Relaxed structures: SrV10O15

A uniaxial stress strained SrV10O15 along [010]. Positive strain is tensile. The atoms and the rest of the lattice relaxed, so that the only stress is the imposed one.

SrV10O15 (Cmce), spin-polarized, relaxed in PBEsol (our DFT code):
{"group": "Cmce", "cell": {"a": 11.383, "b": 9.53, "c": 9.334}, "sites": [["O", "4b", 0, 0, 0.5], ["O", "8d", 0.248, 0, 0.5], ["O", "8e", 0.25, 0.1684, 0.75], ["O", "8f", 0, 0.1648, 0.734], ["O", "16g", 0.1152, 0.2373, 0.9869], ["O", "16g", 0.1316, 0.0852, 0.2564], ["Sr", "4a", 0, 0, 0], ["V", "8f", 0, 0.1766, 0.354], ["V", "16g", 0.1342, 0.1033, 0.6248], ["V", "16g", 0.2452, 0.1783, 0.108]]}

SrV10O15 (Cmce), spin-polarized, relaxed in r2SCAN (our DFT code) (doubtful):
{"group": "Cmce", "cell": {"a": 11.827, "b": 9.786, "c": 9.197}, "sites": [["O", "4b", 0, 0, 0.5], ["O", "8d", 0.2457, 0, 0.5], ["O", "8e", 0.25, 0.1804, 0.75], ["O", "8f", 0, 0.1523, 0.7521], ["O", "16g", 0.1162, 0.2459, 0.9972], ["O", "16g", 0.1323, 0.0906, 0.2559], ["Sr", "4a", 0, 0, 0], ["V", "8f", 0, 0.182, 0.3547], ["V", "16g", 0.1306, 0.0916, 0.6368], ["V", "16g", 0.249, 0.1761, 0.1006]]}

SrV10O15 (Cmce), +1% uniaxial strain along [010], spin-polarized, relaxed in PBEsol (our DFT code):
{"group": "Cmce", "cell": {"a": 11.348, "b": 9.625, "c": 9.282}, "sites": [["O", "4b", 0, 0, 0.5], ["O", "8d", 0.2494, 0, 0], ["O", "8e", 0.25, 0.169, 0.75], ["O", "8f", 0, 0.165, 0.7354], ["O", "16g", 0.115, 0.2377, 0.9879], ["O", "16g", 0.1312, 0.0856, 0.2567], ["Sr", "4a", 0, 0, 0], ["V", "8f", 0, 0.1777, 0.3551], ["V", "16g", 0.1339, 0.1016, 0.6241], ["V", "16g", 0.2454, 0.1776, 0.1074]]}

SrV10O15 (Cmce), +1% uniaxial strain along [010], spin-polarized, relaxed in r2SCAN (our DFT code) (doubtful):
{"group": "Cmce", "cell": {"a": 11.34, "b": 10.152, "c": 9.426}, "sites": [["O", "4b", 0, 0, 0.5], ["O", "8d", 0.2465, 0, 0.5], ["O", "8e", 0.25, 0.1738, 0.75], ["O", "8f", 0, 0.1571, 0.76], ["O", "16g", 0.1218, 0.2456, 0.5024], ["O", "16g", 0.1292, 0.0894, 0.253], ["Sr", "4a", 0, 0, 0], ["V", "8f", 0, 0.1856, 0.3625], ["V", "16g", 0.1264, 0.0858, 0.6406], ["V", "16g", 0.2459, 0.1684, 0.1147]]}

SrV10O15 (Cmce), +2% uniaxial strain along [010], spin-polarized, relaxed in PBEsol (our DFT code):
{"group": "Cmce", "cell": {"a": 11.327, "b": 9.72, "c": 9.233}, "sites": [["O", "4b", 0, 0, 0.5], ["O", "8d", 0.2482, 0, 0], ["O", "8e", 0.25, 0.1699, 0.75], ["O", "8f", 0, 0.1654, 0.7363], ["O", "16g", 0.1151, 0.2382, 0.9885], ["O", "16g", 0.131, 0.0856, 0.2565], ["Sr", "4a", 0, 0, 0], ["V", "8f", 0, 0.1783, 0.3559], ["V", "16g", 0.1338, 0.1008, 0.6238], ["V", "16g", 0.2457, 0.177, 0.107]]}

SrV10O15 (Cmce), +2% uniaxial strain along [010], spin-polarized, relaxed in r2SCAN (our DFT code) (doubtful):
{"group": "Cmce", "cell": {"a": 11.314, "b": 10.253, "c": 9.391}, "sites": [["O", "4b", 0, 0, 0.5], ["O", "8d", 0.2469, 0, 0.5], ["O", "8e", 0.25, 0.175, 0.75], ["O", "8f", 0, 0.1571, 0.7609], ["O", "16g", 0.122, 0.2443, 0.5031], ["O", "16g", 0.129, 0.0892, 0.2528], ["Sr", "4a", 0, 0, 0], ["V", "8f", 0, 0.186, 0.3621], ["V", "16g", 0.1264, 0.0854, 0.6409], ["V", "16g", 0.2457, 0.1679, 0.1145]]}

SrV10O15 (Cmce), +3% uniaxial strain along [010], spin-polarized, relaxed in PBEsol (our DFT code):
{"group": "Cmce", "cell": {"a": 11.296, "b": 9.816, "c": 9.177}, "sites": [["O", "4b", 0, 0, 0.5], ["O", "8d", 0.2466, 0, 0], ["O", "8e", 0.25, 0.1715, 0.75], ["O", "8f", 0, 0.1659, 0.7382], ["O", "16g", 0.1149, 0.2381, 0.9897], ["O", "16g", 0.1306, 0.0856, 0.2569], ["Sr", "4a", 0, 0, 0], ["V", "8f", 0, 0.1786, 0.3573], ["V", "16g", 0.1336, 0.1003, 0.6235], ["V", "16g", 0.2464, 0.176, 0.1062]]}

SrV10O15 (Cmce), +3% uniaxial strain along [010], spin-polarized, relaxed in GAM (VASP) (doubtful):
{"group": "Cmce", "cell": {"a": 11.644, "b": 10.511, "c": 9.572}, "sites": [["O", "4b", 0, 0, 0.5], ["O", "8d", 0.245, 0, 0.5], ["O", "8e", 0.25, 0.1797, 0.75], ["O", "8f", 0, 0.1519, 0.7647], ["O", "16g", 0.1271, 0.0896, 0.2562], ["O", "16g", 0.1285, 0.2354, 0.5065], ["Sr", "4a", 0, 0, 0], ["V", "8f", 0, 0.1848, 0.3681], ["V", "16g", 0.1263, 0.0851, 0.6491], ["V", "16g", 0.2427, 0.1621, 0.1173]]}

SrV10O15 (Cmce), +3% uniaxial strain along [010], spin-polarized, relaxed in r2SCAN (our DFT code) (doubtful):
{"group": "Cmce", "cell": {"a": 11.288, "b": 10.353, "c": 9.357}, "sites": [["O", "4b", 0, 0, 0.5], ["O", "8d", 0.2475, 0, 0.5], ["O", "8e", 0.25, 0.1761, 0.75], ["O", "8f", 0, 0.157, 0.7619], ["O", "16g", 0.1221, 0.2429, 0.5039], ["O", "16g", 0.1288, 0.0891, 0.2526], ["Sr", "4a", 0, 0, 0], ["V", "8f", 0, 0.1863, 0.3619], ["V", "16g", 0.1263, 0.085, 0.6414], ["V", "16g", 0.2456, 0.1676, 0.1144]]}

SrV10O15 (Cmce), +3% uniaxial strain along [010], other dimensions held, spin-polarized, relaxed in PBEsol (our DFT code):
{"group": "Cmce", "cell": {"a": 11.383, "b": 9.816, "c": 9.334}, "sites": [["O", "4b", 0, 0, 0.5], ["O", "8d", 0.2486, 0, 0.5], ["O", "8e", 0.25, 0.1712, 0.75], ["O", "8f", 0, 0.1664, 0.7348], ["O", "16g", 0.1151, 0.2399, 0.988], ["O", "16g", 0.1312, 0.0856, 0.2582], ["Sr", "4a", 0, 0, 0], ["V", "8f", 0, 0.1778, 0.3541], ["V", "16g", 0.1342, 0.103, 0.6248], ["V", "16g", 0.2452, 0.1781, 0.1071]]}

SrV10O15 (Cmce), +3% uniaxial strain along [010], other dimensions held, spin-polarized, relaxed in r2SCAN (our DFT code) (doubtful):
{"group": "Cmce", "cell": {"a": 11.368, "b": 10.353, "c": 9.458}, "sites": [["O", "4b", 0, 0, 0.5], ["O", "8d", 0.2483, 0, 0], ["O", "8e", 0.25, 0.186, 0.75], ["O", "8f", 0, 0.1505, 0.7544], ["O", "16g", 0.116, 0.245, 0.5035], ["O", "16g", 0.1307, 0.0919, 0.2593], ["Sr", "4a", 0, 0, 0], ["V", "8f", 0, 0.1825, 0.3606], ["V", "16g", 0.1305, 0.0873, 0.639], ["V", "16g", 0.2477, 0.1743, 0.1043]]}
